Relaxed structures: ZnInGa

In ZnInGa, a fraction x of the In atoms was replaced by Cd. Every composition used one cell of 12 atoms with 4 of these sites, and the atoms and the lattice relaxed.

ZnInGa (P4/nmm), relaxed in r2SCAN (our DFT code):
{"group": "P4/nmm", "origin": 2, "cell": {"a": 4.097, "c": 7.023}, "sites": [["Ga", "2a", 0.25, 0.75, 0], ["In", "2c", 0.25, 0.25, 0.3648], ["Zn", "2c", 0.25, 0.25, 0.7574]]}

ZnInGa (P4/nmm), relaxed in PBEsol (GPAW):
{"group": "P4/nmm", "origin": 2, "cell": {"a": 4.061, "c": 7.013}, "sites": [["Ga", "2a", 0.25, 0.75, 0], ["In", "2c", 0.25, 0.25, 0.3634], ["Zn", "2c", 0.25, 0.25, 0.7536]]}

ZnInGa (P4/nmm), relaxed in vdW-DF3-opt2 (Quantum ESPRESSO):
{"group": "P4/nmm", "origin": 2, "cell": {"a": 4.139, "c": 7.049}, "sites": [["Ga", "2a", 0.25, 0.75, 0], ["In", "2c", 0.25, 0.25, 0.6374], ["Zn", "2c", 0.25, 0.25, 0.2446]]}

ZnInGa (P4/nmm), relaxed in r2SCAN+D3(BJ)-ATM (our DFT code):
{"group": "P4/nmm", "origin": 2, "cell": {"a": 4.073, "c": 6.986}, "sites": [["Ga", "2a", 0.25, 0.75, 0], ["In", "2c", 0.25, 0.25, 0.636], ["Zn", "2c", 0.25, 0.25, 0.243]]}

Zn4CdIn3Ga4 (I4mm), relaxed in PBEsol (GPAW):
{"group": "I4mm", "cell": {"a": 5.605, "c": 14.475}, "sites": [["Cd", "2a", 0, 0, 0.0648], ["Ga", "8c", 0.2494, 0.2494, 0.2494], ["In", "2a", 0, 0, 0.5659], ["In", "4b", 0, 0.5, 0.4355], ["Zn", "2a", 0, 0, 0.3746], ["Zn", "2a", 0, 0, 0.875], ["Zn", "4b", 0, 0.5, 0.1254]]}

Zn4CdIn3Ga4 (I4mm), relaxed in vdW-DF3-opt2 (Quantum ESPRESSO):
{"group": "I4mm", "cell": {"a": 5.669, "c": 14.669}, "sites": [["Cd", "2a", 0, 0, 0.0642], ["Ga", "8c", 0.2492, 0.2492, 0.2494], ["In", "2a", 0, 0, 0.5665], ["In", "4b", 0, 0.5, 0.4356], ["Zn", "2a", 0, 0, 0.3745], ["Zn", "2a", 0, 0, 0.8739], ["Zn", "4b", 0, 0.5, 0.1259]]}

Zn4CdIn3Ga4 (I4mm), relaxed in r2SCAN+D3(BJ)-ATM (our DFT code):
{"group": "I4mm", "cell": {"a": 5.669, "c": 14.186}, "sites": [["Cd", "2a", 0, 0, 0.0639], ["Ga", "8c", 0.2483, 0.2483, 0.2495], ["In", "2a", 0, 0, 0.5676], ["In", "4b", 0, 0.5, 0.4345], ["Zn", "2a", 0, 0, 0.3736], ["Zn", "2a", 0, 0, 0.8712], ["Zn", "4b", 0, 0.5, 0.1284]]}

Zn2CdInGa2 (P4mm), relaxed in r2SCAN (our DFT code):
{"group": "P4mm", "cell": {"a": 3.978, "c": 7.239}, "sites": [["Cd", "1b", 0.5, 0.5, 0.6253], ["Ga", "2c", 0, 0.5, 0.9978], ["In", "1a", 0, 0, 0.3772], ["Zn", "1a", 0, 0, 0.757], ["Zn", "1b", 0.5, 0.5, 0.2448]]}

Zn2CdInGa2 (P4mm), relaxed in PBEsol (GPAW):
{"group": "P4mm", "cell": {"a": 3.951, "c": 7.19}, "sites": [["Cd", "1b", 0.5, 0.5, 0.6291], ["Ga", "2c", 0, 0.5, 0.9976], ["In", "1a", 0, 0, 0.3745], ["Zn", "1a", 0, 0, 0.7517], ["Zn", "1b", 0.5, 0.5, 0.2496]]}

Zn2CdInGa2 (P4mm), relaxed in vdW-DF3-opt2 (Quantum ESPRESSO):
{"group": "P4mm", "cell": {"a": 3.983, "c": 7.323}, "sites": [["Cd", "1b", 0.5, 0.5, 0.6275], ["Ga", "2c", 0, 0.5, 0.998], ["In", "1a", 0, 0, 0.3753], ["Zn", "1a", 0, 0, 0.7535], ["Zn", "1b", 0.5, 0.5, 0.2476]]}

Zn2CdInGa2 (P4mm), relaxed in r2SCAN+D3(BJ)-ATM (our DFT code):
{"group": "P4mm", "cell": {"a": 3.959, "c": 7.179}, "sites": [["Cd", "1b", 0.5, 0.5, 0.626], ["Ga", "2c", 0, 0.5, 0.9977], ["In", "1a", 0, 0, 0.3765], ["Zn", "1a", 0, 0, 0.7563], ["Zn", "1b", 0.5, 0.5, 0.2458]]}

Zn4Cd3InGa4 (I4mm), relaxed in PBEsol (GPAW):
{"group": "I4mm", "cell": {"a": 5.584, "c": 14.212}, "sites": [["Cd", "2a", 0, 0, 0.938], ["Cd", "4b", 0, 0.5, 0.0631], ["Ga", "8c", 0.2488, 0.2488, 0.7497], ["In", "2a", 0, 0, 0.4364], ["Zn", "2a", 0, 0, 0.1258], ["Zn", "2a", 0, 0, 0.6258], ["Zn", "4b", 0, 0.5, 0.3745]]}

Zn4Cd3InGa4 (I4mm), relaxed in vdW-DF3-opt2 (Quantum ESPRESSO):
{"group": "I4mm", "cell": {"a": 5.661, "c": 14.282}, "sites": [["Cd", "2a", 0, 0, 0.9385], ["Cd", "4b", 0, 0.5, 0.0632], ["Ga", "8c", 0.2483, 0.2483, 0.7498], ["In", "2a", 0, 0, 0.4352], ["Zn", "2a", 0, 0, 0.1269], ["Zn", "2a", 0, 0, 0.6258], ["Zn", "4b", 0, 0.5, 0.374]]}

Zn4Cd3InGa4 (I4mm), relaxed in r2SCAN+D3(BJ)-ATM (our DFT code):
{"group": "I4mm", "cell": {"a": 5.58, "c": 14.269}, "sites": [["Cd", "2a", 0, 0, 0.9411], ["Cd", "4b", 0, 0.5, 0.061], ["Ga", "8c", 0.2481, 0.2481, 0.7496], ["In", "2a", 0, 0, 0.4379], ["Zn", "2a", 0, 0, 0.1291], ["Zn", "2a", 0, 0, 0.6276], ["Zn", "4b", 0, 0.5, 0.372]]}

ZnCdGa (P4/nmm), relaxed in r2SCAN (our DFT code):
{"group": "P4/nmm", "origin": 2, "cell": {"a": 3.962, "c": 7.131}, "sites": [["Cd", "2c", 0.25, 0.25, 0.3782], ["Ga", "2a", 0.25, 0.75, 0], ["Zn", "2c", 0.25, 0.25, 0.7569]]}

ZnCdGa (P4/nmm), relaxed in PBEsol (GPAW):
{"group": "P4/nmm", "origin": 2, "cell": {"a": 3.923, "c": 7.111}, "sites": [["Cd", "2c", 0.25, 0.25, 0.3745], ["Ga", "2a", 0.25, 0.75, 0], ["Zn", "2c", 0.25, 0.25, 0.75]]}

ZnCdGa (P4/nmm), relaxed in vdW-DF3-opt2 (Quantum ESPRESSO):
{"group": "P4/nmm", "origin": 2, "cell": {"a": 3.968, "c": 7.16}, "sites": [["Cd", "2c", 0.25, 0.25, 0.3746], ["Ga", "2a", 0.25, 0.75, 0], ["Zn", "2c", 0.25, 0.25, 0.7513]]}

ZnCdGa (P4/nmm), relaxed in r2SCAN+D3(BJ)-ATM (our DFT code):
{"group": "P4/nmm", "origin": 2, "cell": {"a": 3.938, "c": 7.101}, "sites": [["Cd", "2c", 0.25, 0.25, 0.3777], ["Ga", "2a", 0.25, 0.75, 0], ["Zn", "2c", 0.25, 0.25, 0.7562]]}
